Magnetic moments of Gd2Ir15Au2 (R-3m)

The starting structure is that of Pr2Co15Ga2 (R-3m), with Pr replaced by Gd, Co replaced by Ir, and Ga replaced by Au.

VASP relaxed the atoms and the lattice in PBE+U, with PBE PAW potentials (Gd, Ir, Au), a 520 eV cutoff, Gaussian smearing of 0.1 eV, U = 6 eV on Gd f and 4×4×4 k-points along the computed cell's own vectors. The spins are collinear and spin–orbit coupling is left out, so no moment has an orbital part. An atom's moment is the part within a sphere round it, so the atoms' moments needn't add up to the cell's. In a test, a search of spin orders like the one below ended with antiparallel spins for three in four known antiferromagnets, and with parallel ones for seven in eight ferromagnets.

Computing times, on virtual CPUs of a shared server
Method | k-points | Work | Runs | Total CPU time
PBE+U (VASP) | 4×4×4 | 1 cell of 19 atoms, relaxed | 4 | 3.7 h
A total includes any relaxation, mostly from another method's geometry, and further runs for band edges, spin states, other properties or references, whose cells and meshes can differ.

The PBE+U formation energy is against the pure elements, each relaxed by the same method, and has no fitted corrections. In a test on known compounds, such values lay typically 0.05 eV per atom from measured enthalpies, and over 0.18 in one case of ten. It doesn't show whether the crystal is stable against other compounds.

Property | Method and value
Net spin moment of the 19-atom cell | PBE+U gives 13.90 μB
Formation energy | PBE+U gives −0.075 eV/atom
Volume | PBE+U gives 16.81 Å³ per atom

In PBE+U the state given has parallel spins, and no gap or one of under 0.1 eV. Its spins started with sizes of 7 μB on Gd. The crystal was first relaxed from a start with parallel spins, and one other pattern of signs was then tried at that geometry. The first state is the one given. The other had antiparallel spins that cancel, and lay within 1 meV per atom of Gd of it, above or below. So small a difference leaves the true order open. The relaxation kept the symmetry of the atoms and their starting spins. Any distortions of under 0.02 Å were then averaged out.

The crystal is trigonal, R-3m (No. 166, hexagonal axes), with a = 9.176 Å, c = 13.143 Å. These and the sites are of the conventional cell, and the computed one has 19 atoms.

Element | Site | Position | Spin moment in PBE+U (μB)
Gd | 6c | 0, 0, 0.3457 | 6.88
Ir | 9d | 0, 1/2, 1/2 | −0.01
Ir | 18f | 0, 0.2978, 0 | −0.02
Ir | 18h | 0.0057, 0.5029, 0.1466 | −0.03
Au | 6c | 0, 0, 0.1074 | 0.00